Relaxed structures: Fe2Co3Ni3

In Fe2Co3Ni3, one Ni atom in 12 (site 3 of 3) was replaced by Cu or Au. All runs used one cell of 32 atoms, in which the atoms and the lattice relaxed.

Cu substituting for Ni (site 3 of 3) in Fe2Co3Ni3 (Pmmm), 1 in 12, spin-polarized, relaxed in PBEsol:
{"group": "Fmmm", "cell": {"a": 6.948, "b": 13.887, "c": 14.083}, "sites": [["Co", "16j", 0.25, 0.25, 0.1258], ["Co", "16k", 0.25, 0.125, 0.25], ["Co", "16n", 0.2492, 0, 0.1259], ["Cu", "4b", 0, 0, 0.5], ["Fe", "16m", 0, 0.1251, 0.126], ["Fe", "16m", 0, 0.1257, 0.3731], ["Ni", "4a", 0, 0, 0], ["Ni", "8c", 0, 0.25, 0.25], ["Ni", "8h", 0, 0.2498, 0.5], ["Ni", "8i", 0, 0, 0.2499], ["Ni", "16o", 0.2492, 0.1254, 0]]}

Au substituting for Ni (site 3 of 3) in Fe2Co3Ni3 (Pmmm), 1 in 12, spin-polarized, relaxed in PBEsol:
{"group": "Fmmm", "cell": {"a": 6.998, "b": 13.973, "c": 14.152}, "sites": [["Au", "4b", 0, 0, 0.5], ["Co", "16j", 0.25, 0.25, 0.1261], ["Co", "16k", 0.25, 0.1254, 0.25], ["Co", "16n", 0.2423, 0, 0.1288], ["Fe", "16m", 0, 0.1258, 0.1267], ["Fe", "16m", 0, 0.1284, 0.3704], ["Ni", "4a", 0, 0, 0], ["Ni", "8c", 0, 0.25, 0.25], ["Ni", "8h", 0, 0.2487, 0.5], ["Ni", "8i", 0, 0, 0.2516], ["Ni", "16o", 0.243, 0.1279, 0]]}
